Relaxed structures: Sc2C

In Sc2C, every C atom was replaced by B, Si or Ge. Each began in the structure of Sc2C, and the atoms and the lattice relaxed within its symmetry.

Sc2C (P-3m1), relaxed in r2SCAN+D3(BJ) (our DFT code):
{"group": "P-3m1", "cell": {"a": 3.306, "c": 5.615}, "sites": [["C", "1a", 0, 0, 0], ["Sc", "2d", "1/3", "2/3", 0.2191]]}

Sc2C (P-3m1), relaxed in HSE06+D3(BJ) (our DFT code):
{"group": "P-3m1", "cell": {"a": 3.272, "c": 5.534}, "sites": [["C", "1a", 0, 0, 0], ["Sc", "2d", "1/3", "2/3", 0.2224]]}

Sc2B (P-3m1), unstable to distortion according to a learned potential, relaxed in r2SCAN+D3(BJ) (our DFT code):
{"group": "P-3m1", "cell": {"a": 3.54, "c": 5.78}, "sites": [["B", "1a", 0, 0, 0], ["Sc", "2d", "1/3", "2/3", 0.209]]}

Sc2B (P-3m1), unstable to distortion according to a learned potential, relaxed in rVV10 (our DFT code):
{"group": "P-3m1", "cell": {"a": 3.368, "c": 5.918}, "sites": [["B", "1a", 0, 0, 0], ["Sc", "2d", "1/3", "2/3", 0.238]]}

Sc2B (P-3m1), unstable to distortion according to a learned potential, relaxed in LDA (VASP):
{"group": "P-3m1", "cell": {"a": 3.469, "c": 5.667}, "sites": [["B", "1a", 0, 0, 0], ["Sc", "2d", "1/3", "2/3", 0.2143]]}

Sc2B (P-3m1), unstable to distortion according to a learned potential, relaxed in optPBE-vdW (VASP):
{"group": "P-3m1", "cell": {"a": 3.555, "c": 5.766}, "sites": [["B", "1a", 0, 0, 0], ["Sc", "2d", "1/3", "2/3", 0.2117]]}

Sc2B (P-3m1), unstable to distortion according to a learned potential, relaxed in HSE06+D3(BJ) (our DFT code):
{"group": "P-3m1", "cell": {"a": 3.519, "c": 5.639}, "sites": [["B", "1a", 0, 0, 0], ["Sc", "2d", "1/3", "2/3", 0.2113]]}

Sc2Si (P-3m1), unstable to distortion according to a learned potential, relaxed in r2SCAN+D3(BJ) (our DFT code):
{"group": "P-3m1", "cell": {"a": 3.753, "c": 6.009}, "sites": [["Sc", "2d", "1/3", "2/3", 0.2494], ["Si", "1a", 0, 0, 0]]}

Sc2Si (P-3m1), unstable to distortion according to a learned potential, relaxed in rVV10 (our DFT code):
{"group": "P-3m1", "cell": {"a": 3.758, "c": 5.984}, "sites": [["Sc", "2d", "1/3", "2/3", 0.2554], ["Si", "1a", 0, 0, 0]]}

Sc2Si (P-3m1), unstable to distortion according to a learned potential, relaxed in optPBE-vdW (VASP):
{"group": "P-3m1", "cell": {"a": 3.778, "c": 5.993}, "sites": [["Sc", "2d", "1/3", "2/3", 0.2532], ["Si", "1a", 0, 0, 0]]}

Sc2Si (P-3m1), unstable to distortion according to a learned potential, relaxed in HSE06+D3(BJ) (our DFT code):
{"group": "P-3m1", "cell": {"a": 3.7, "c": 5.969}, "sites": [["Sc", "2d", "1/3", "2/3", 0.2516], ["Si", "1a", 0, 0, 0]]}

Sc2Ge (P-3m1), unstable to distortion according to a learned potential, relaxed in rVV10 (our DFT code):
{"group": "P-3m1", "cell": {"a": 3.838, "c": 5.903}, "sites": [["Ge", "1a", 0, 0, 0], ["Sc", "2d", "1/3", "2/3", 0.2582]]}

Sc2Ge (P-3m1), unstable to distortion according to a learned potential, relaxed in LDA (VASP):
{"group": "P-3m1", "cell": {"a": 3.728, "c": 5.802}, "sites": [["Ge", "1a", 0, 0, 0], ["Sc", "2d", "1/3", "2/3", 0.258]]}

Sc2Ge (P-3m1), unstable to distortion according to a learned potential, relaxed in optPBE-vdW (VASP):
{"group": "P-3m1", "cell": {"a": 3.834, "c": 5.953}, "sites": [["Ge", "1a", 0, 0, 0], ["Sc", "2d", "1/3", "2/3", 0.2548]]}

Sc2Ge (P-3m1), unstable to distortion according to a learned potential, relaxed in HSE06+D3(BJ) (our DFT code):
{"group": "P-3m1", "cell": {"a": 3.748, "c": 5.964}, "sites": [["Ge", "1a", 0, 0, 0], ["Sc", "2d", "1/3", "2/3", 0.2525]]}

Sc2B (P-3m1), held on the lattice of Sc2C, relaxed in r2SCAN+D3(BJ) (our DFT code):
{"group": "P-3m1", "cell": {"a": 3.306, "c": 5.614}, "sites": [["B", "1a", 0, 0, 0], ["Sc", "2d", "1/3", "2/3", 0.2448]]}

Sc2B (P-3m1), held on the lattice of Sc2C, relaxed in rVV10 (our DFT code):
{"group": "P-3m1", "cell": {"a": 3.33, "c": 5.628}, "sites": [["B", "1a", 0, 0, 0], ["Sc", "2d", "1/3", "2/3", 0.2466]]}

Sc2B (P-3m1), held on the lattice of Sc2C, relaxed in LDA (VASP):
{"group": "P-3m1", "cell": {"a": 3.257, "c": 5.575}, "sites": [["B", "1a", 0, 0, 0], ["Sc", "2d", "1/3", "2/3", 0.2471]]}

Sc2B (P-3m1), held on the lattice of Sc2C, relaxed in optPBE-vdW (VASP):
{"group": "P-3m1", "cell": {"a": 3.329, "c": 5.645}, "sites": [["B", "1a", 0, 0, 0], ["Sc", "2d", "1/3", "2/3", 0.2454]]}

Sc2B (P-3m1), held on the lattice of Sc2C, relaxed in HSE06+D3(BJ) (our DFT code):
{"group": "P-3m1", "cell": {"a": 3.272, "c": 5.531}, "sites": [["B", "1a", 0, 0, 0], ["Sc", "2d", "1/3", "2/3", 0.2493]]}
